Relaxed structures: MnFe5PdNi3

The amount of Mo in MnFe5PdNi3 was varied, by putting it in place of one Fe atom (site 2 of 5) in cells of 20 and 10 atoms. In each cell the atoms and the lattice relaxed.

MnFe5PdNi3 (P4mm), spin-polarized, relaxed in HSE06:
{"group": "P4mm", "cell": {"a": 2.686, "c": 17.729}, "sites": [["Fe", "1a", 0, 0, 0.0194], ["Fe", "1a", 0, 0, 0.2065], ["Fe", "1a", 0, 0, 0.3939], ["Fe", "1a", 0, 0, 0.5818], ["Fe", "1a", 0, 0, 0.7978], ["Mn", "1b", 0.5, 0.5, 0.9103], ["Ni", "1b", 0.5, 0.5, 0.116], ["Ni", "1b", 0.5, 0.5, 0.3001], ["Ni", "1b", 0.5, 0.5, 0.4841], ["Pd", "1b", 0.5, 0.5, 0.69]]}

MnFe5PdNi3 (P4mm), spin-polarized, relaxed in HSEsol:
{"group": "P4mm", "cell": {"a": 2.653, "c": 17.479}, "sites": [["Fe", "1a", 0, 0, 0.0186], ["Fe", "1a", 0, 0, 0.2061], ["Fe", "1a", 0, 0, 0.3941], ["Fe", "1a", 0, 0, 0.5827], ["Fe", "1a", 0, 0, 0.7986], ["Mn", "1b", 0.5, 0.5, 0.909], ["Ni", "1b", 0.5, 0.5, 0.1151], ["Ni", "1b", 0.5, 0.5, 0.3004], ["Ni", "1b", 0.5, 0.5, 0.4849], ["Pd", "1b", 0.5, 0.5, 0.6905]]}

Mo substituting for Fe (site 2 of 5) in MnFe5PdNi3 (P4mm), 10% Mo, spin-polarized, relaxed in r2SCAN:
20
Lattice="-2.5925 2.5925 0 -2.5925 -2.5925 0 2.5925 0 18.2121" pbc="T T T"
Fe -2.593 0 0.197
Fe 0 0 0.181
Ni -1.296 -1.296 1.92
Ni -1.296 1.296 1.92
Fe -2.593 0 3.716
Mo 0 0 3.716
Ni -1.296 -1.296 5.512
Ni -1.296 1.296 5.512
Fe -2.593 0 7.246
Fe 0 0 7.27
Ni -1.296 -1.296 8.968
Ni -1.296 1.296 8.968
Fe -2.593 0 10.678
Fe 0 0 10.68
Pd -1.296 -1.296 12.629
Pd -1.296 1.296 12.629
Fe -2.593 0 14.586
Fe 0 0 14.59
Mn -1.296 -1.296 16.495
Mn -1.296 1.296 16.495

Mo substituting for Fe (site 2 of 5) in MnFe5PdNi3 (P4mm), 10% Mo, spin-polarized, relaxed in PBEsol (doubtful):
20
Lattice="-2.5078 2.5078 0 -2.5078 -2.5078 0 2.5078 0 17.9817" pbc="T T T"
Ni -1.254 -1.254 1.755
Ni -1.254 1.254 1.755
Fe -2.508 0 3.569
Mo 0 0 3.576
Ni -1.254 -1.254 5.398
Ni -1.254 1.254 5.398
Fe -2.508 0 7.161
Fe 0 0 7.178
Ni -1.254 -1.254 8.905
Ni -1.254 1.254 8.905
Fe -2.508 0 10.638
Fe 0 0 10.638
Pd -1.254 -1.254 12.618
Pd -1.254 1.254 12.618
Fe -2.508 0 14.589
Fe 0 0 14.589
Mn -1.254 -1.254 16.287
Mn -1.254 1.254 16.287
Fe -2.508 0 17.957
Fe 0 0 17.977

Mo substituting for Fe (site 2 of 5) in MnFe5PdNi3 (P4mm), 20% Mo, spin-polarized, relaxed in r2SCAN:
10
Lattice="2.6164 0 0 0 2.6164 0 0 0 18.2143" pbc="T T T"
Fe 0 0 0.132
Ni 1.308 1.308 1.818
Mo 0 0 3.715
Ni 1.308 1.308 5.611
Fe 0 0 7.315
Ni 1.308 1.308 9.007
Fe 0 0 10.702
Pd 1.308 1.308 12.63
Fe 0 0 14.568
Mn 1.308 1.308 16.466

Mo substituting for Fe (site 2 of 5) in MnFe5PdNi3 (P4mm), 20% Mo, spin-polarized, relaxed in PBEsol (doubtful):
10
Lattice="2.5364 0 0 0 2.5364 0 0 0 17.9982" pbc="T T T"
Ni 1.268 1.268 1.651
Mo 0 0 3.577
Ni 1.268 1.268 5.511
Fe 0 0 7.238
Ni 1.268 1.268 8.955
Fe 0 0 10.668
Pd 1.268 1.268 12.626
Fe 0 0 14.577
Mn 1.268 1.268 16.26
Fe 0 0 17.927

Mo substituting for Fe (site 2 of 5) in MnFe5PdNi3 (P4mm), 20% Mo, spin-polarized, relaxed in HSE06:
10
Lattice="2.6582 0 0 0 2.6582 0 0 0 18.3426" pbc="T T T"
Fe 0 0 0.239
Ni 1.329 1.329 1.93
Mo 0 0 3.797
Ni 1.329 1.329 5.705
Fe 0 0 7.339
Ni 1.329 1.329 8.966
Fe 0 0 10.714
Pd 1.329 1.329 12.653
Fe 0 0 14.586
Mn 1.329 1.329 16.614

Mo substituting for Fe (site 2 of 5) in MnFe5PdNi3 (P4mm), 20% Mo, spin-polarized, relaxed in HSEsol:
10
Lattice="2.6261 0 0 0 2.6261 0 0 0 18.0828" pbc="T T T"
Fe 0 0 0.202
Ni 1.313 1.313 1.868
Mo 0 0 3.731
Ni 1.313 1.313 5.632
Fe 0 0 7.246
Ni 1.313 1.313 8.865
Fe 0 0 10.585
Pd 1.313 1.313 12.488
Fe 0 0 14.399
Mn 1.313 1.313 16.356
